In4SeS3 (P1)

In4SeS3 was built from InSe (C2/m) by replacing 75% of the Se by S in an ordered pattern.

We optimised the atoms and lattice with plane-wave r2SCAN+D3(BJ) in VASP. We then ran G0W0@PBE (VASP) on the result. For comparison we relaxed it with PBE+D3(BJ) (VASP).

Computing times, on virtual CPUs of a shared server
Method | k-points | One run
r2SCAN+D3(BJ) (VASP) | 5×4×5 | not given
r2SCAN+D3(BJ) (GPAW) | 5×4×5 | 6.1 min on 8 CPUs
PBE+D3(BJ) (VASP) | 5×4×5 | not given
r2SCAN+D4 (VASP) | 5×4×5 | not given
HSE06@PBE (GPAW) | 3×3×3 | 3.6 min on 2 CPUs
G0W0@PBE (VASP) | 2×2×2 | not given
One run is the wall time to compute the 8-atom cell from scratch, at fixed geometry with those k-points, plus any analysis of its bands, orbitals and charges, which differs between methods.

The G0W0@PBE k-mesh misses a band edge, which was reached by a step of 0.56 eV along the r2SCAN+D3(BJ) bands. The formation energy's elemental references include the S8 molecule.

data_In4SeS3
_symmetry_space_group_name_H-M 'P1'
_symmetry_Int_Tables_number 1
_cell_length_a 6.045
_cell_length_b 6.054
_cell_length_c 6.122
_cell_angle_alpha 62.31
_cell_angle_beta 87.91
_cell_angle_gamma 82.48
loop_
_atom_site_label
_atom_site_fract_x
_atom_site_fract_y
_atom_site_fract_z
S1 0.9975 0.3366 0.3188
Se1 0.51 0.8544 0.3121
S2 0.0023 0.6588 0.6826
S3 0.4997 0.162 0.6819
In1 0.4241 0.5377 0.7745
In2 0.9247 0.0399 0.7684
In3 0.5757 0.4513 0.2319
In4 0.0659 0.9593 0.2298

At 0 K, PBE+D3(BJ) finds no imaginary vibration at the zone centre.

Property | r2SCAN+D3(BJ) | G0W0@PBE | PBE+D3(BJ)
Band gap (eV) | 1.53 | 1.83 | 0.77
Formation energy (eV/atom) | −0.716 | n/a | −0.565
Volume per atom (Å³) | 24.57 | n/a | 23.89
Bulk modulus (GPa) | n/a | n/a | 35
Harmonic-mean electron mass (m_e) | 0.304 | n/a | 0.260

In r2SCAN+D3(BJ) the gap is indirect; the conduction edge is mainly In s and S p. The machine-learned potential PET-OMAD-S+D3(BJ) disagrees on the volume per atom, giving 22.01 Å³.